Relaxed structures: InGa2N3

In InGa2N3, every In atom was replaced by Al, Sc, Y or Bi. Each began in the structure of InGa2N3, and the atoms and the lattice relaxed within its symmetry.

AlGa2N3 (P3m1), relaxed in LDA (CP2K):
{"group": "P3m1", "cell": {"a": 3.138, "c": 15.297}, "sites": [["Al", "1a", 0, 0, 0.5025], ["Al", "1c", "2/3", "1/3", 0.6629], ["Ga", "1a", 0, 0, 0.1678], ["Ga", "1a", 0, 0, 0.8286], ["Ga", "1c", "2/3", "1/3", 0.3376], ["Ga", "1c", "2/3", "1/3", 0.9981], ["N", "1a", 0, 0, 0.295], ["N", "1a", 0, 0, 0.6252], ["N", "1a", 0, 0, 0.9559], ["N", "1c", "2/3", "1/3", 0.1254], ["N", "1c", "2/3", "1/3", 0.4652], ["N", "1c", "2/3", "1/3", 0.7857]]}

ScGa2N3 (P3m1), relaxed in PBE (VASP):
{"group": "P3m1", "cell": {"a": 3.311, "c": 16.085}, "sites": [["Ga", "1a", 0, 0, 0.164], ["Ga", "1a", 0, 0, 0.8424], ["Ga", "1c", "2/3", "1/3", 0.003], ["Ga", "1c", "2/3", "1/3", 0.3248], ["N", "1a", 0, 0, 0.2873], ["N", "1a", 0, 0, 0.6236], ["N", "1a", 0, 0, 0.9657], ["N", "1c", "2/3", "1/3", 0.1264], ["N", "1c", "2/3", "1/3", 0.4469], ["N", "1c", "2/3", "1/3", 0.8038], ["Sc", "1a", 0, 0, 0.4916], ["Sc", "1c", "2/3", "1/3", 0.6706]]}

ScGa2N3 (P3m1), relaxed in LDA (CP2K):
{"group": "P3m1", "cell": {"a": 3.253, "c": 15.815}, "sites": [["Ga", "1a", 0, 0, 0.1639], ["Ga", "1a", 0, 0, 0.8418], ["Ga", "1c", "2/3", "1/3", 0.0028], ["Ga", "1c", "2/3", "1/3", 0.3251], ["N", "1a", 0, 0, 0.2875], ["N", "1a", 0, 0, 0.6237], ["N", "1a", 0, 0, 0.9654], ["N", "1c", "2/3", "1/3", 0.1264], ["N", "1c", "2/3", "1/3", 0.4472], ["N", "1c", "2/3", "1/3", 0.8036], ["Sc", "1a", 0, 0, 0.492], ["Sc", "1c", "2/3", "1/3", 0.6706]]}

YGa2N3 (P3m1), relaxed in PBE (VASP):
{"group": "P3m1", "cell": {"a": 3.395, "c": 16.684}, "sites": [["Ga", "1a", 0, 0, 0.1609], ["Ga", "1a", 0, 0, 0.8545], ["Ga", "1c", "2/3", "1/3", 0.0073], ["Ga", "1c", "2/3", "1/3", 0.3142], ["N", "1a", 0, 0, 0.2796], ["N", "1a", 0, 0, 0.6223], ["N", "1a", 0, 0, 0.9729], ["N", "1c", "2/3", "1/3", 0.126], ["N", "1c", "2/3", "1/3", 0.431], ["N", "1c", "2/3", "1/3", 0.8179], ["Y", "1a", 0, 0, 0.4845], ["Y", "1c", "2/3", "1/3", 0.6788]]}

YGa2N3 (P3m1), relaxed in LDA (CP2K):
{"group": "P3m1", "cell": {"a": 3.328, "c": 16.44}, "sites": [["Ga", "1a", 0, 0, 0.1607], ["Ga", "1a", 0, 0, 0.8543], ["Ga", "1c", "2/3", "1/3", 0.0071], ["Ga", "1c", "2/3", "1/3", 0.3138], ["N", "1a", 0, 0, 0.2793], ["N", "1a", 0, 0, 0.6224], ["N", "1a", 0, 0, 0.9728], ["N", "1c", "2/3", "1/3", 0.1258], ["N", "1c", "2/3", "1/3", 0.4306], ["N", "1c", "2/3", "1/3", 0.8184], ["Y", "1a", 0, 0, 0.4851], ["Y", "1c", "2/3", "1/3", 0.6797]]}

BiGa2N3 (P3m1), unstable to distortion according to a learned potential, relaxed in PBE (VASP):
{"group": "P3m1", "cell": {"a": 3.331, "c": 17.975}, "sites": [["Bi", "1a", 0, 0, 0.4774], ["Bi", "1c", "2/3", "1/3", 0.6915], ["Ga", "1a", 0, 0, 0.155], ["Ga", "1a", 0, 0, 0.8693], ["Ga", "1c", "2/3", "1/3", 0.0119], ["Ga", "1c", "2/3", "1/3", 0.2978], ["N", "1a", 0, 0, 0.2675], ["N", "1a", 0, 0, 0.6241], ["N", "1a", 0, 0, 0.982], ["N", "1c", "2/3", "1/3", 0.1245], ["N", "1c", "2/3", "1/3", 0.4093], ["N", "1c", "2/3", "1/3", 0.8398]]}

BiGa2N3 (P3m1), unstable to distortion according to a learned potential, relaxed in LDA (CP2K):
{"group": "P3m1", "cell": {"a": 3.271, "c": 17.722}, "sites": [["Bi", "1a", 0, 0, 0.4789], ["Bi", "1c", "2/3", "1/3", 0.6926], ["Ga", "1a", 0, 0, 0.1552], ["Ga", "1a", 0, 0, 0.8696], ["Ga", "1c", "2/3", "1/3", 0.0122], ["Ga", "1c", "2/3", "1/3", 0.298], ["N", "1a", 0, 0, 0.2669], ["N", "1a", 0, 0, 0.6225], ["N", "1a", 0, 0, 0.9816], ["N", "1c", "2/3", "1/3", 0.124], ["N", "1c", "2/3", "1/3", 0.4084], ["N", "1c", "2/3", "1/3", 0.8402]]}

YGa2N3 (P3m1), held on the lattice of InGa2N3, relaxed in PBE (VASP):
{"group": "P3m1", "cell": {"a": 3.335, "c": 16.41}, "sites": [["Ga", "1a", 0, 0, 0.1603], ["Ga", "1a", 0, 0, 0.8546], ["Ga", "1c", "2/3", "1/3", 0.0071], ["Ga", "1c", "2/3", "1/3", 0.3132], ["N", "1a", 0, 0, 0.2792], ["N", "1a", 0, 0, 0.6224], ["N", "1a", 0, 0, 0.9732], ["N", "1c", "2/3", "1/3", 0.126], ["N", "1c", "2/3", "1/3", 0.4302], ["N", "1c", "2/3", "1/3", 0.8189], ["Y", "1a", 0, 0, 0.4849], ["Y", "1c", "2/3", "1/3", 0.68]]}

YGa2N3 (P3m1), held on the lattice of InGa2N3, relaxed in LDA (CP2K):
{"group": "P3m1", "cell": {"a": 3.276, "c": 16.174}, "sites": [["Ga", "1a", 0, 0, 0.1601], ["Ga", "1a", 0, 0, 0.8543], ["Ga", "1c", "2/3", "1/3", 0.0068], ["Ga", "1c", "2/3", "1/3", 0.3129], ["N", "1a", 0, 0, 0.279], ["N", "1a", 0, 0, 0.6226], ["N", "1a", 0, 0, 0.973], ["N", "1c", "2/3", "1/3", 0.1258], ["N", "1c", "2/3", "1/3", 0.4299], ["N", "1c", "2/3", "1/3", 0.8194], ["Y", "1a", 0, 0, 0.4855], ["Y", "1c", "2/3", "1/3", 0.6808]]}
